Relaxed structures: IrO2

Films of IrO2 with (001) faces were cut to different thicknesses. Each has the bulk's composition, and bare surfaces. The in-plane lattice was held at the bulk's, and all atoms relaxed.

The (001) surface of IrO2 (P42/mnm), 4.8 Å film, relaxed in PBE (VASP):
9
Lattice="4.5401 0 0 0 4.5401 0 0 0 16.1825" pbc="T T F"
O 3.609 0.931 6.537
Ir 2.27 2.27 6.534
O 0.931 3.609 6.537
Ir 0 0 8.091
O 1.398 1.398 8.091
O 3.142 3.142 8.091
O 3.609 0.931 9.646
Ir 2.27 2.27 9.649
O 0.931 3.609 9.646

The (001) surface of IrO2 (P42/mnm), 4.8 Å film, relaxed in LDA (SIESTA):
9
Lattice="4.4277 0 0 0 4.4277 0 0 0 16.1825" pbc="T T F"
O 3.531 0.896 6.555
Ir 2.214 2.214 6.557
O 0.896 3.531 6.555
Ir 0 0 8.091
O 1.363 1.363 8.091
O 3.065 3.065 8.091
O 3.531 0.896 9.628
Ir 2.214 2.214 9.626
O 0.896 3.531 9.628

The (001) surface of IrO2 (P42/mnm), 6.4 Å film, relaxed in PBE (VASP):
12
Lattice="4.5401 0 0 0 4.5401 0 0 0 17.7738" pbc="T T F"
O 3.603 0.937 6.454
O 0.937 3.603 6.454
Ir 2.27 2.27 6.683
Ir 0 0 7.918
O 1.38 1.38 8.162
O 3.16 3.16 8.162
O 3.65 0.89 9.612
O 0.89 3.65 9.612
Ir 2.27 2.27 9.856
Ir 0 0 11.091
O 1.333 1.333 11.32
O 3.207 3.207 11.32

The (001) surface of IrO2 (P42/mnm), 6.4 Å film, relaxed in LDA (SIESTA):
12
Lattice="4.4277 0 0 0 4.4277 0 0 0 17.7738" pbc="T T F"
O 3.527 0.901 6.496
O 0.901 3.527 6.496
Ir 2.214 2.214 6.703
Ir 0 0 7.952
O 1.35 1.35 8.173
O 3.078 3.078 8.173
O 3.564 0.864 9.6
O 0.864 3.564 9.6
Ir 2.214 2.214 9.822
Ir 0 0 11.071
O 1.313 1.313 11.278
O 3.115 3.115 11.278

The (001) surface of IrO2 (P42/mnm), 8.0 Å film, relaxed in PBE (VASP):
15
Lattice="4.5401 0 0 0 4.5401 0 0 0 19.3651" pbc="T T F"
O 3.614 0.926 6.484
O 0.926 3.614 6.484
Ir 2.27 2.27 6.627
Ir 0 0 8.006
O 1.383 1.383 8.126
O 3.157 3.157 8.126
O 3.674 0.866 9.683
Ir 2.27 2.27 9.683
O 0.866 3.674 9.683
O 1.383 1.383 11.239
O 3.157 3.157 11.239
Ir 0 0 11.359
Ir 2.27 2.27 12.738
O 3.614 0.926 12.881
O 0.926 3.614 12.881

The (001) surface of IrO2 (P42/mnm), 8.0 Å film, relaxed in LDA (SIESTA):
15
Lattice="4.4277 0 0 0 4.4277 0 0 0 19.3651" pbc="T T F"
O 3.536 0.892 6.535
O 0.892 3.536 6.535
Ir 2.214 2.214 6.667
Ir 0 0 8.04
O 1.351 1.351 8.152
O 3.077 3.077 8.152
O 3.586 0.841 9.683
Ir 2.214 2.214 9.683
O 0.841 3.586 9.683
O 1.351 1.351 11.214
O 3.077 3.077 11.214
Ir 0 0 11.325
Ir 2.214 2.214 12.698
O 3.536 0.892 12.83
O 0.892 3.536 12.83
